Relaxed structures: ZnS

Biaxial strain was applied to ZnS in the (001) plane. Positive strain is tensile. The atoms and the rest of the lattice relaxed, so that the only stress is the imposed one.

ZnS (F-43m), -0.5% biaxial strain in the (001) plane, relaxed in PBEsol (GPAW):
{"group": "I-4m2", "cell": {"a": 3.768, "c": 5.387}, "sites": [["S", "2c", 0, 0.5, 0.25], ["Zn", "2a", 0, 0, 0]]}

ZnS (F-43m), +0.5% biaxial strain in the (001) plane, relaxed in PBEsol (GPAW):
{"group": "I-4m2", "cell": {"a": 3.805, "c": 5.322}, "sites": [["S", "2d", 0, 0.5, 0.75], ["Zn", "2a", 0, 0, 0]]}

ZnS (F-43m), +1% biaxial strain in the (001) plane, other dimensions held, relaxed in PBEsol (GPAW):
{"group": "I-4m2", "cell": {"a": 3.824, "c": 5.355}, "sites": [["S", "2c", 0, 0.5, 0.25], ["Zn", "2a", 0, 0, 0]]}
